Crystal record: MgRuGa (Cmcm)

The starting structure is a calculated one from the Open Quantum Materials Database.

How was it computed?
VASP relaxed the cell in r2SCAN, with PBE PAW potentials (Mg, Ga_d, Ru_pv), a 450 eV cutoff, Gaussian smearing of 0.1 eV. A copy was also relaxed with PBEsol (GPAW) and the machine-learned potential PET-OMat-S.

Computing times, on virtual CPUs of a shared Intel Xeon server
Method | k-points | One run
r2SCAN (VASP) | 9×9×8 | not given
r2SCAN (GPAW) | 9×9×8 | 3.5 min on 8 CPUs
PBEsol (GPAW) | 9×9×8 | 3.4 min on 2 CPUs
SCAN (VASP) | 9×9×8 | not given
mBEEF (VASP) | 9×9×8 | not given
PET-OMat-S | n/a | under 1 s on 1 CPU
PBEsol+DMFT (w2dynamics) | 8×8×8 | not given
One run is the wall time to compute the 6-atom cell from scratch, at fixed geometry with those k-points, plus any analysis of its bands, orbitals and charges, which differs between methods. DMFT's k-points and times are for primitive cells, which can have fewer atoms, and one run covers its bands and all the iterations of its loop.

The density of states is a broadened average over interpolated bands, and can be 20% or more from the value at the Fermi level itself. A review of the runs doubts the density of states from r2SCAN (VASP) and mBEEF (VASP), as the average over energy may be far from the value at the Fermi level itself, and can even change the other way.

Where are the atoms?
The crystal is orthorhombic (Cmcm). Its primitive cell in extended XYZ format, in Å:
6
Lattice="2.1988 -4.751 0 2.1988 4.751 0 0 0 4.4807" pbc="T T T"
Mg 2.199 -3.931 3.361
Mg 2.199 3.931 1.12
Ga 2.199 -1.17 3.361
Ga 2.199 1.17 1.12
Ru 2.199 2.451 3.361
Ru 2.199 -2.451 1.12

What is known of its stability?
At 0 K, PET-OMat-S finds no imaginary vibration in a supercell of 48 atoms.

What does the calculation predict?
Method | Formation energy (eV/atom) | Volume per atom (Å³) | Bulk modulus (GPa) | Density of states at E_F (states/eV per atom)
r2SCAN | −0.273 | 15.60 | n/a | 0.41
PBEsol | −0.225 | 15.51 | n/a | 0.46
PET-OMat-S | −0.228 | 16.22 | 69 | n/a

It has no band gap in r2SCAN, and the states at the Fermi level are mainly Ru d. Dynamical mean-field theory (PBEsol+DMFT in w2dynamics; U = 4.7 eV and J = 0.62 eV on Ru d) describes the paramagnet at 600 K. Such results depend on U and J. The paramagnet is a Fermi liquid. It has a mass enhancement of 1.1 and no large unscreened d moment.